Relaxed structures: La2Ni2In

Biaxial strain was applied to La2Ni2In in the (100) plane. Positive strain is tensile. Indices refer to the conventional cell of the ordered crystal (P4/mbm). The atoms and the rest of the lattice relaxed, so that the only stress is the imposed one.

La2Ni2In (P4/mbm), relaxed in LDA (CP2K):
{"group": "P4/mbm", "cell": {"a": 7.417, "c": 3.825}, "sites": [["In", "2a", 0, 0, 0], ["La", "4h", 0.178, 0.678, 0.5], ["Ni", "4g", 0.1169, 0.3831, 0]]}

La2Ni2In (P4/mbm), +1.2% biaxial strain in the (100) plane, relaxed in r2SCAN (VASP):
{"group": "Pbam", "cell": {"a": 7.519, "b": 7.718, "c": 3.915}, "sites": [["In", "2a", 0, 0, 0], ["La", "4h", 0.1765, 0.6797, 0.5], ["Ni", "4g", 0.1191, 0.3861, 0]]}

La2Ni2In (P4/mbm), +1.2% biaxial strain in the (100) plane, relaxed in PBEsol (VASP):
{"group": "Pbam", "cell": {"a": 7.407, "b": 7.6, "c": 3.866}, "sites": [["In", "2a", 0, 0, 0], ["La", "4h", 0.1742, 0.6772, 0.5], ["Ni", "4g", 0.1222, 0.3816, 0]]}

La2Ni2In (P4/mbm), +1.2% biaxial strain in the (100) plane, relaxed in LDA (CP2K):
{"group": "Pbam", "cell": {"a": 7.308, "b": 7.505, "c": 3.871}, "sites": [["In", "2a", 0, 0, 0], ["La", "4h", 0.1766, 0.68, 0.5], ["Ni", "4g", 0.1189, 0.3865, 0]]}

La2Ni2In (P4/mbm), +2.4% biaxial strain in the (100) plane, relaxed in r2SCAN (VASP):
{"group": "Pbam", "cell": {"a": 7.419, "b": 7.81, "c": 3.961}, "sites": [["In", "2a", 0, 0, 0], ["La", "4h", 0.1752, 0.6816, 0.5], ["Ni", "4g", 0.1208, 0.3897, 0]]}

La2Ni2In (P4/mbm), +2.4% biaxial strain in the (100) plane, relaxed in PBEsol (VASP):
{"group": "Pbam", "cell": {"a": 7.307, "b": 7.69, "c": 3.912}, "sites": [["In", "2a", 0, 0, 0], ["La", "4h", 0.1731, 0.679, 0.5], ["Ni", "4g", 0.1227, 0.3841, 0]]}

La2Ni2In (P4/mbm), +2.4% biaxial strain in the (100) plane, relaxed in LDA (CP2K):
{"group": "Pbam", "cell": {"a": 7.205, "b": 7.594, "c": 3.917}, "sites": [["In", "2a", 0, 0, 0], ["La", "4h", 0.175, 0.6816, 0.5], ["Ni", "4g", 0.1206, 0.3895, 0]]}

La2Ni2In (P4/mbm), +3.6% biaxial strain in the (100) plane, relaxed in r2SCAN (VASP):
{"group": "Pbam", "cell": {"a": 7.33, "b": 7.901, "c": 4.008}, "sites": [["In", "2a", 0, 0, 0], ["La", "4h", 0.1741, 0.683, 0.5], ["Ni", "4g", 0.1214, 0.3923, 0]]}

La2Ni2In (P4/mbm), +3.6% biaxial strain in the (100) plane, relaxed in PBEsol (VASP):
{"group": "Pbam", "cell": {"a": 7.211, "b": 7.78, "c": 3.958}, "sites": [["In", "2a", 0, 0, 0], ["La", "4h", 0.1718, 0.6806, 0.5], ["Ni", "4g", 0.1229, 0.3858, 0]]}

La2Ni2In (P4/mbm), +3.6% biaxial strain in the (100) plane, relaxed in LDA (CP2K):
{"group": "Pbam", "cell": {"a": 7.113, "b": 7.683, "c": 3.963}, "sites": [["In", "2a", 0, 0, 0], ["La", "4h", 0.1736, 0.6827, 0.5], ["Ni", "4g", 0.1212, 0.3915, 0]]}

La2Ni2In (P4/mbm), +3.6% biaxial strain in the (100) plane, other dimensions held, relaxed in r2SCAN (VASP):
{"group": "Pbam", "cell": {"a": 7.627, "b": 7.901, "c": 4.008}, "sites": [["In", "2a", 0, 0, 0], ["La", "4h", 0.1769, 0.6812, 0.5], ["Ni", "4g", 0.1169, 0.3923, 0]]}

La2Ni2In (P4/mbm), +3.6% biaxial strain in the (100) plane, other dimensions held, relaxed in PBEsol (VASP):
{"group": "Pbam", "cell": {"a": 7.509, "b": 7.78, "c": 3.958}, "sites": [["In", "2a", 0, 0, 0], ["La", "4h", 0.1746, 0.6788, 0.5], ["Ni", "4g", 0.1205, 0.3872, 0]]}

La2Ni2In (P4/mbm), +3.6% biaxial strain in the (100) plane, other dimensions held, relaxed in LDA (CP2K):
{"group": "Pbam", "cell": {"a": 7.416, "b": 7.683, "c": 3.963}, "sites": [["In", "2a", 0, 0, 0], ["La", "4h", 0.1767, 0.6813, 0.5], ["Ni", "4g", 0.1179, 0.3935, 0]]}
